Relaxed structures: Sc2IrAl

Films of Sc2IrAl with (110) faces were cut to different thicknesses. Each has the bulk's composition, and bare surfaces. The in-plane lattice was held at the bulk's, and all atoms relaxed.

Sc2IrAl (P4/mmm), relaxed in BEEF-vdW (VASP):
{"group": "P4/mmm", "cell": {"a": 3.334, "c": 6.502}, "sites": [["Al", "1d", 0.5, 0.5, 0.5], ["Ir", "1c", 0.5, 0.5, 0], ["Sc", "2g", 0, 0, 0.2361]]}

Sc2IrAl (P4/mmm), relaxed in OFR2 (VASP):
{"group": "P4/mmm", "cell": {"a": 3.302, "c": 6.47}, "sites": [["Al", "1d", 0.5, 0.5, 0.5], ["Ir", "1c", 0.5, 0.5, 0], ["Sc", "2g", 0, 0, 0.2345]]}

The (110) surface of Sc2IrAl (P4/mmm), 4.7 Å film, relaxed in r2SCAN (VASP):
8
Lattice="6.5005 0 0 0 4.6975 0 0 0 15.3278" pbc="T T F"
Sc 1.479 2.349 6.449
Sc 5.022 2.349 6.449
Al 3.25 0 6.544
Ir 0 0 6.694
Ir 0 2.349 8.634
Al 3.25 2.349 8.784
Sc 1.479 0 8.878
Sc 5.022 0 8.878

The (110) surface of Sc2IrAl (P4/mmm), 4.7 Å film, relaxed in PBEsol (VASP):
8
Lattice="6.4574 0 0 0 4.6564 0 0 0 15.3278" pbc="T T F"
Sc 1.464 2.328 6.449
Sc 4.993 2.328 6.449
Al 3.229 0 6.576
Ir 0 0 6.709
Ir 0 2.328 8.618
Al 3.229 2.328 8.751
Sc 1.464 0 8.879
Sc 4.993 0 8.879

The (110) surface of Sc2IrAl (P4/mmm), 4.7 Å film, relaxed in BEEF-vdW (VASP):
8
Lattice="6.5052 0 0 0 4.7134 0 0 0 15.3278" pbc="T T F"
Al 3.253 0 6.522
Sc 1.494 2.357 6.453
Sc 5.012 2.357 6.453
Ir 0 0 6.678
Ir 0 2.357 8.65
Al 3.253 2.357 8.806
Sc 1.494 0 8.875
Sc 5.012 0 8.875

The (110) surface of Sc2IrAl (P4/mmm), 7.0 Å film, relaxed in r2SCAN (VASP):
12
Lattice="6.5005 0 0 0 4.6975 0 0 0 17.6556" pbc="T T F"
Al 3.25 0 6.437
Sc 1.496 2.349 6.439
Sc 5.004 2.349 6.439
Ir 0 0 6.655
Sc 1.509 0 8.828
Sc 4.992 0 8.828
Ir 0 2.349 8.828
Al 3.25 2.349 8.828
Ir 0 0 11
Al 3.25 0 11.219
Sc 1.496 2.349 11.216
Sc 5.004 2.349 11.216

The (110) surface of Sc2IrAl (P4/mmm), 7.0 Å film, relaxed in PBEsol (VASP):
12
Lattice="6.4574 0 0 0 4.6564 0 0 0 17.6556" pbc="T T F"
Al 3.229 0 6.462
Sc 1.481 2.328 6.462
Sc 4.976 2.328 6.462
Ir 0 0 6.676
Sc 1.503 0 8.828
Sc 4.955 0 8.828
Ir 0 2.328 8.828
Al 3.229 2.328 8.828
Ir 0 0 10.979
Al 3.229 0 11.194
Sc 1.481 2.328 11.194
Sc 4.976 2.328 11.194

The (110) surface of Sc2IrAl (P4/mmm), 7.0 Å film, relaxed in BEEF-vdW (VASP):
12
Lattice="6.5052 0 0 0 4.7134 0 0 0 17.6556" pbc="T T F"
Al 3.253 0 6.422
Sc 1.509 2.357 6.44
Sc 4.996 2.357 6.44
Ir 0 0 6.633
Sc 1.52 0 8.828
Sc 4.986 0 8.828
Ir 0 2.357 8.828
Al 3.253 2.357 8.828
Ir 0 0 11.023
Al 3.253 0 11.233
Sc 1.509 2.357 11.216
Sc 4.996 2.357 11.216

The (110) surface of Sc2IrAl (P4/mmm), 9.3 Å film, relaxed in r2SCAN (VASP):
16
Lattice="6.5005 0 0 0 4.6975 0 0 0 19.9834" pbc="T T F"
Al 3.25 0 6.443
Sc 1.478 2.349 6.407
Sc 5.023 2.349 6.407
Ir 0 0 6.663
Sc 1.521 0 8.825
Sc 4.979 0 8.825
Ir 0 2.349 8.774
Al 3.25 2.349 8.778
Ir 0 0 11.21
Al 3.25 0 11.206
Sc 1.521 2.349 11.158
Sc 4.979 2.349 11.158
Ir 0 2.349 13.321
Al 3.25 2.349 13.54
Sc 1.478 0 13.576
Sc 5.023 0 13.576

The (110) surface of Sc2IrAl (P4/mmm), 9.3 Å film, relaxed in PBEsol (VASP):
16
Lattice="6.4574 0 0 0 4.6564 0 0 0 19.9834" pbc="T T F"
Sc 1.464 2.328 6.438
Sc 4.994 2.328 6.438
Al 3.229 0 6.486
Ir 0 0 6.698
Sc 1.514 0 8.843
Sc 4.943 0 8.843
Ir 0 2.328 8.781
Al 3.229 2.328 8.778
Sc 1.514 2.328 11.141
Sc 4.943 2.328 11.141
Ir 0 0 11.202
Al 3.229 0 11.205
Ir 0 2.328 13.286
Sc 1.464 0 13.545
Sc 4.994 0 13.545
Al 3.229 2.328 13.497

The (110) surface of Sc2IrAl (P4/mmm), 9.3 Å film, relaxed in BEEF-vdW (VASP):
16
Lattice="6.5052 0 0 0 4.7134 0 0 0 19.9834" pbc="T T F"
Al 3.253 0 6.416
Sc 1.496 2.357 6.41
Sc 5.009 2.357 6.41
Ir 0 0 6.636
Sc 1.534 0 8.817
Sc 4.971 0 8.817
Ir 0 2.357 8.777
Al 3.253 2.357 8.784
Ir 0 0 11.207
Al 3.253 0 11.199
Sc 1.534 2.357 11.166
Sc 4.971 2.357 11.166
Ir 0 2.357 13.348
Sc 1.496 0 13.573
Sc 5.009 0 13.573
Al 3.253 2.357 13.568

The (110) surface of Sc2IrAl (P4/mmm), 11.6 Å film, relaxed in r2SCAN (VASP):
20
Lattice="6.5005 0 0 0 4.6975 0 0 0 22.3111" pbc="T T F"
Al 3.25 0 6.432
Sc 1.469 2.349 6.396
Sc 5.031 2.349 6.396
Ir 0 0 6.649
Sc 1.516 0 8.804
Sc 4.985 0 8.804
Ir 0 2.349 8.791
Al 3.25 2.349 8.768
Ir 0 0 11.156
Al 3.25 0 11.156
Sc 1.539 2.349 11.156
Sc 4.961 2.349 11.156
Sc 1.516 0 13.507
Sc 4.985 0 13.507
Ir 0 2.349 13.521
Al 3.25 2.349 13.543
Ir 0 0 15.662
Al 3.25 0 15.879
Sc 1.469 2.349 15.915
Sc 5.031 2.349 15.915

The (110) surface of Sc2IrAl (P4/mmm), 11.6 Å film, relaxed in PBEsol (VASP):
20
Lattice="6.4574 0 0 0 4.6564 0 0 0 22.3111" pbc="T T F"
Sc 1.458 2.328 6.445
Sc 4.999 2.328 6.445
Al 3.229 0 6.482
Ir 0 0 6.693
Sc 1.507 0 8.831
Sc 4.95 0 8.831
Ir 0 2.328 8.813
Al 3.229 2.328 8.788
Ir 0 0 11.156
Al 3.229 0 11.156
Sc 1.53 2.328 11.156
Sc 4.927 2.328 11.156
Sc 1.507 0 13.48
Sc 4.95 0 13.48
Ir 0 2.328 13.498
Al 3.229 2.328 13.523
Ir 0 0 15.618
Al 3.229 0 15.829
Sc 1.458 2.328 15.866
Sc 4.999 2.328 15.866

The (110) surface of Sc2IrAl (P4/mmm), 11.6 Å film, relaxed in BEEF-vdW (VASP):
20
Lattice="6.5052 0 0 0 4.7134 0 0 0 22.3111" pbc="T T F"
Al 3.253 0 6.402
Sc 1.49 2.357 6.398
Sc 5.016 2.357 6.398
Ir 0 0 6.618
Sc 1.528 0 8.798
Sc 4.977 0 8.798
Ir 0 2.357 8.788
Al 3.253 2.357 8.773
Ir 0 0 11.156
Al 3.253 0 11.156
Sc 1.552 2.357 11.156
Sc 4.953 2.357 11.156
Sc 1.528 0 13.514
Sc 4.977 0 13.514
Ir 0 2.357 13.523
Al 3.253 2.357 13.538
Ir 0 0 15.693
Al 3.253 0 15.909
Sc 1.49 2.357 15.913
Sc 5.016 2.357 15.913
